Relaxed structures: Pd2AuCu9

In Pd2AuCu9, one Cu atom in 36 (site 2 of 4) was replaced by Cd or Pt. All runs used one cell of 48 atoms, in which the atoms and the lattice relaxed.

Pd2AuCu9 (P4/mmm), relaxed in r2SCAN:
{"group": "P4/mmm", "cell": {"a": 3.699, "c": 11.038}, "sites": [["Au", "1a", 0, 0, 0], ["Cu", "1c", 0.5, 0.5, 0], ["Cu", "2e", 0, 0.5, 0.5], ["Cu", "2h", 0.5, 0.5, 0.3358], ["Cu", "4i", 0, 0.5, 0.1711], ["Pd", "2g", 0, 0, 0.3352]]}

Pd2AuCu9 (P4/mmm), relaxed in PBEsol:
{"group": "P4/mmm", "cell": {"a": 3.681, "c": 10.977}, "sites": [["Au", "1a", 0, 0, 0], ["Cu", "1c", 0.5, 0.5, 0], ["Cu", "2e", 0, 0.5, 0.5], ["Cu", "2h", 0.5, 0.5, 0.3357], ["Cu", "4i", 0, 0.5, 0.1709], ["Pd", "2g", 0, 0, 0.3351]]}

Cd substituting for Cu (site 2 of 4) in Pd2AuCu9 (P4/mmm), 1 in 36, relaxed in r2SCAN:
{"group": "Immm", "cell": {"a": 7.427, "b": 7.439, "c": 22.15}, "sites": [["Au", "8l", 0, 0.2511, 0.2498], ["Cd", "2d", 0, 0.5, 0], ["Cu", "2a", 0, 0, 0], ["Cu", "2b", 0, 0.5, 0.5], ["Cu", "2c", 0, 0, 0.5], ["Cu", "4i", 0, 0, 0.1664], ["Cu", "4i", 0, 0, 0.3342], ["Cu", "4j", 0, 0.5, 0.1643], ["Cu", "4j", 0, 0.5, 0.3349], ["Cu", "8m", 0.2442, 0, 0.4147], ["Cu", "8m", 0.2481, 0.5, 0.4167], ["Cu", "8m", 0.2498, 0, 0.2505], ["Cu", "8n", 0.2451, 0.2588, 0.5], ["Cu", "16o", 0.2488, 0.2512, 0.3347], ["Pd", "8l", 0, 0.2435, 0.0845], ["Pd", "8l", 0, 0.2507, 0.4169]]}

Cd substituting for Cu (site 2 of 4) in Pd2AuCu9 (P4/mmm), 1 in 36, relaxed in PBEsol:
{"group": "Immm", "cell": {"a": 7.387, "b": 7.399, "c": 22.037}, "sites": [["Au", "8l", 0, 0.2489, 0.2498], ["Cd", "2a", 0, 0, 0], ["Cu", "2b", 0, 0.5, 0.5], ["Cu", "2c", 0, 0, 0.5], ["Cu", "2d", 0, 0.5, 0], ["Cu", "4i", 0, 0, 0.1644], ["Cu", "4i", 0, 0, 0.3348], ["Cu", "4j", 0, 0.5, 0.1665], ["Cu", "4j", 0, 0.5, 0.3342], ["Cu", "8m", 0.2446, 0.5, 0.4148], ["Cu", "8m", 0.2482, 0, 0.4167], ["Cu", "8m", 0.2498, 0.5, 0.2505], ["Cu", "8n", 0.2454, 0.2417, 0.5], ["Cu", "16o", 0.2489, 0.2488, 0.3346], ["Pd", "8l", 0, 0.2494, 0.4169], ["Pd", "8l", 0, 0.2564, 0.0845]]}

Pt substituting for Cu (site 2 of 4) in Pd2AuCu9 (P4/mmm), 1 in 36, relaxed in r2SCAN:
{"group": "Immm", "cell": {"a": 7.318, "b": 7.46, "c": 22.298}, "sites": [["Au", "8l", 0, 0.2495, 0.25], ["Cu", "2b", 0, 0.5, 0.5], ["Cu", "2c", 0, 0, 0.5], ["Cu", "2d", 0, 0.5, 0], ["Cu", "4i", 0, 0, 0.165], ["Cu", "4i", 0, 0, 0.3353], ["Cu", "4j", 0, 0.5, 0.1664], ["Cu", "4j", 0, 0.5, 0.3354], ["Cu", "8m", 0.2478, 0, 0.4173], ["Cu", "8m", 0.2498, 0, 0.0836], ["Cu", "8m", 0.25, 0.5, 0.2505], ["Cu", "8n", 0.2494, 0.2535, 0], ["Cu", "16o", 0.2485, 0.2496, 0.335], ["Pd", "8l", 0, 0.2504, 0.4176], ["Pd", "8l", 0, 0.2574, 0.085], ["Pt", "2a", 0, 0, 0]]}

Pt substituting for Cu (site 2 of 4) in Pd2AuCu9 (P4/mmm), 1 in 36, relaxed in PBEsol:
{"group": "Immm", "cell": {"a": 7.295, "b": 7.418, "c": 22.15}, "sites": [["Au", "8l", 0, 0.2506, 0.25], ["Cu", "2a", 0, 0, 0], ["Cu", "2b", 0, 0.5, 0.5], ["Cu", "2c", 0, 0, 0.5], ["Cu", "4i", 0, 0, 0.1664], ["Cu", "4i", 0, 0, 0.3353], ["Cu", "4j", 0, 0.5, 0.165], ["Cu", "4j", 0, 0.5, 0.3352], ["Cu", "8m", 0.2481, 0.5, 0.4173], ["Cu", "8m", 0.2499, 0, 0.2505], ["Cu", "8m", 0.25, 0, 0.4165], ["Cu", "8n", 0.2496, 0.2467, 0], ["Cu", "16o", 0.2486, 0.2504, 0.3349], ["Pd", "8l", 0, 0.243, 0.0849], ["Pd", "8l", 0, 0.2498, 0.4175], ["Pt", "2d", 0, 0.5, 0]]}
